HfZr5Ru4 (P4/mmm)

The starting structure is a calculated one from the Alexandria database (agm006113302).

How was it computed?
Structure relaxed by r2SCAN in our DFT code. Also run on that structure: r2SCAN-L (VASP). Relaxed separately: PBEsol (our DFT code) and the machine-learned potential PET-OMAD-S.

Computing times, on virtual CPUs of a shared AMD EPYC server
Method | k-points | One run
r2SCAN (our DFT code) | 10×10×2 | 57 s on 1 CPU
r2SCAN (VASP) | 10×10×2 | not given
PBEsol (our DFT code) | 10×10×2 | 52 s on 1 CPU
r2SCAN-L (VASP) | 10×10×2 | not given
TPSS (VASP) | 10×10×2 | not given
HSE06 (our DFT code) | 10×10×2 | 38 s on 8 CPUs
HSE12 (our DFT code) | 10×10×2 | 38 s on 8 CPUs
PET-OMAD-S | n/a | under 1 s on 1 CPU
One run is the wall time to compute the 10-atom cell from scratch, at fixed geometry with those k-points, plus any analysis of its bands, orbitals and charges, which differs between methods.

r2SCAN-L is an orbital-free form of r2SCAN, which takes the density's Laplacian in place of the kinetic energy density. The density of states is a broadened average over interpolated bands, and can be 20% or more from the value at the Fermi level itself.

What does the calculation predict?
Property | r2SCAN | PBEsol | PET-OMAD-S | r2SCAN-L
Formation energy (eV/atom) | −0.567 | −0.504 | −0.497 | n/a
Bulk modulus (GPa) | n/a | 167 | 149 | n/a
Density of states within 0.4 eV of E_F (states/eV per atom) | 0.55 | 0.60 | n/a | 0.60
Shear modulus (GPa) | n/a | 75 | 65 | n/a

The hybrid HSE12 in our DFT code disagrees on the density of states within 0.4 eV of E_F, giving 0.36 states/eV per atom.

What is known of its stability?
At 0 K, PBEsol finds no imaginary vibration at the zone centre.

Where are the atoms?
The crystal is tetragonal (P4/mmm). Its primitive cell in extended XYZ format, in Å:
10
Lattice="3.2612 0 0 0 3.2612 0 0 0 17.2398" pbc="T T T"
Zr 1.631 1.631 8.62
Zr 1.631 1.631 2.097
Zr 1.631 1.631 15.143
Zr 1.631 1.631 5.351
Zr 1.631 1.631 11.889
Ru 0 0 3.737
Ru 0 0 13.503
Ru 0 0 6.988
Ru 0 0 10.252
Hf 0 0 0